Magnetic moments of KNi3Sn3 (Pmmn)

The starting structure is that of KAu3Sn3 (Pmmn), with Au replaced by Ni.

VASP relaxed the atoms and the lattice in PBE, with PBE PAW potentials (K_sv, Ni_pv, Sn_d), a 520 eV cutoff, Gaussian smearing of 0.1 eV and 6×4×3 k-points along the computed cell's own vectors. The spins are collinear and spin–orbit coupling is left out, so no moment has an orbital part. An atom's moment is the part within a sphere round it, so the atoms' moments needn't add up to the cell's.

Computing times, on virtual CPUs of a shared Intel Xeon server
Method | k-points | Work | Runs | Total CPU time
PBE (VASP) | 6×4×3 | 1 cell of 14 atoms, relaxed | 5 | 13 h
A total includes any relaxation, mostly from another method's geometry, and further runs for band edges, spin states, other properties or references, whose cells and meshes can differ.

The PBE formation energy is against the pure elements, each relaxed by the same method, and has no fitted corrections. In a test on known compounds, such values lay typically 0.05 eV per atom from measured enthalpies, and over 0.18 in one case of ten. It doesn't show whether the crystal is stable against other compounds.

Net spin moment of the 14-atom cell: PBE gives 0.00 μB
Formation energy: PBE gives −0.077 eV/atom
Volume: PBE gives 19.71 Å³ per atom

In PBE the state given has no atom with a moment of 0.1 μB or more, and no gap or one of under 0.1 eV. Its spins started with sizes of 1.5 μB on Ni. The crystal was first relaxed from a start with parallel spins, and two other patterns of signs were then tried at that geometry. Both ended with much the same moments as the first. An order that wasn't tried may lie lower. The relaxation kept the symmetry of the atoms and their starting spins. Any distortions of under 0.02 Å were then averaged out.

The crystal is orthorhombic (Pmmn). Its 14-atom cell in extended XYZ format, in Å:
14
Lattice="4.2891 0 0 0 7.43 0 0 0 8.6575" pbc="T T T"
K 0 3.715 2.284
K 2.145 0 6.373
Ni 2.145 5.931 3.704
Ni 0 0 0.525
Ni 2.145 3.715 8.132
Ni 0 5.214 4.953
Ni 0 2.216 4.953
Ni 2.145 1.499 3.704
Sn 2.145 1.497 1.079
Sn 2.145 5.933 1.079
Sn 0 5.212 7.578
Sn 0 2.218 7.578
Sn 0 0 3.443
Sn 2.145 3.715 5.215

Spin moments in μB, in the same order of atoms:
PBE: 0.00 0.00 0.00 0.00 0.00 0.00 0.00 0.00 0.00 0.00 0.00 0.00 0.00 0.00